Relaxed structures: IrO2

In IrO2, every Ir atom was replaced by Ge, Ru, Sn or Hf. Each began in the structure of IrO2, and the atoms and the lattice relaxed within its symmetry.

SnO2 (P42/mnm), held on the lattice of IrO2, relaxed in PBEsol (GPAW):
{"group": "P4_2/mnm", "cell": {"a": 4.467, "c": 3.151}, "sites": [["O", "4f", 0.1939, 0.8061, 0.5], ["Sn", "2a", 0, 0, 0]]}
